Relaxed structures: Co2Ni2GeSi3

Superlattices of Co2Ni2GeSi3 and Co2Pd2GeSi3 were built with (100) interfaces. Each has n planes of Ni and then n of Pd, and n was varied. Indices refer to the conventional cell of the ordered crystal (Pm). Each stands free: its atoms and lattice relaxed, so the two kinds of layer share one in-plane lattice. The two pure crystals are given unstrained, in the same structure.

Co2NiPdGeSi3 (Pm), 2 + 2 superlattice, relaxed in PBEsol (VASP):
{"group": "Pm", "cell": {"a": 5.93, "b": 3.214, "c": 10.572, "beta": 90.19}, "sites": [["Co", "1a", 0.6921, 0, 0.7518], ["Co", "1a", 0.6955, 0, 0.2438], ["Co", "1a", 0.7955, 0, 0.4924], ["Co", "1a", 0.8012, 0, 0.9987], ["Ge", "1a", 0.0458, 0, 0.6611], ["Ge", "1a", 0.0724, 0, 0.1577], ["Ni", "1b", 0.1971, 0.5, 0.0015], ["Ni", "1b", 0.3206, 0.5, 0.249], ["Pd", "1b", 0.192, 0.5, 0.4927], ["Pd", "1b", 0.3166, 0.5, 0.7562], ["Si", "1a", 0.4414, 0, 0.9173], ["Si", "1a", 0.4463, 0, 0.4004], ["Si", "1b", 0.5837, 0.5, 0.094], ["Si", "1b", 0.5936, 0.5, 0.5921], ["Si", "1b", 0.9014, 0.5, 0.3394], ["Si", "1b", 0.9047, 0.5, 0.8519]]}
